Triclinic C12H10P2Te2 from first principles

This crystal was modelled from C12H10N2Se2 (P1) by replacing Se by Te, then replacing N by P.

The geometry is from HSE06+D3 (VASP, 520 eV cutoff). Values from r2SCAN+D3(BJ) (our DFT code) follow a separate relaxation.

Computing times, on virtual CPUs of a shared AMD EPYC server
Method | k-points | One run
HSE06+D3 (VASP) | 4×3×3 | not given
r2SCAN+D3(BJ) (our DFT code) | 4×3×3 | 92 s on 1 CPU
TASK (VASP) | 4×3×3 | not given
r2SCAN+D3(BJ)-ATM+SOC (our DFT code) | 4×3×3 | 2 min on 2 CPUs
MN15 (VASP) | 2×2×2 | not given
One run is the wall time to compute the 26-atom cell from scratch, at fixed geometry with those k-points, plus any analysis of its bands, orbitals and charges, which differs between methods. Semilocal runs correct the energies, forces and stresses of HSE06+D3 (VASP) for a coarse k-mesh, and a single run's time leaves them out.

An atom moved by 0.9 Å as the cell relaxed, so its bonds may not be those that it was built with. The cell's proportions changed by 66% as it relaxed. Spin-orbit coupling is left out of the properties listed below, though the crystal holds Te. The formation energy's elemental references include diamond-cubic C and orthorhombic P. HSE06+D3 (VASP): In tests on layered crystals, this functional mostly had a layer's own lattice within 1%, but put the layers 2 to 3% too far apart. The HSE06+D3 k-mesh is coarse, which can put its gap about 0.05 eV off.

The crystal is triclinic (P1). Its primitive cell in extended XYZ format, in Å:
26
Lattice="4.7374 0.0625 -0.4427 -1.2972 8.9131 -0.3499 -1.0282 -4.028 8.9083" pbc="T T T"
H 3.436 -2.091 6.364
H 2.733 -0.55 5.924
H -0.091 5.698 5.575
H 0.56 6.492 4.139
H 0.557 -1.654 5.403
H 1.843 2.102 3.505
H 0.722 3.364 3.048
H -1.08 3.762 4.25
H 2.257 4.164 4.826
H 2.523 5.093 3.345
C 3.423 1.767 -0.159
C 3.003 1.895 1.167
C 2.198 2.939 1.589
C 1.796 3.868 0.607
C 1.205 -0.285 8.161
C 2.043 -1.349 7.771
C 2.498 -1.525 6.356
C 1.469 -2.246 5.494
C 1.777 3.081 3.018
C 2.603 4.101 3.792
C 0.786 0.67 7.213
C 0.94 4.929 0.96
P 0.317 1.743 6.21
P 0.001 6.088 1.349
Te 3.221 8.899 -0.706
Te 3.712 0.239 2.25

In r2SCAN+D3(BJ) it is unstable against its elements.

Property | Method and value
Band gap (eV) | HSE06+D3 gives 1.78, r2SCAN+D3(BJ) gives 1.08
Formation energy (eV/atom) | r2SCAN+D3(BJ) gives 0.154
Volume per atom (Å³) | HSE06+D3 gives 13.99, r2SCAN+D3(BJ) gives 13.31
Harmonic-mean electron mass (m_e) | HSE06+D3 gives 2.137

In HSE06+D3 the gap is indirect. MN15 typically makes a semiconductor's gap 1.1 eV too wide. The hybrid MN15 in the program VASP disagrees on the band gap, giving 3.18 eV. Local-orbital LDA in the program CP2K disagrees on the harmonic-mean electron mass, giving 2.902 m_e.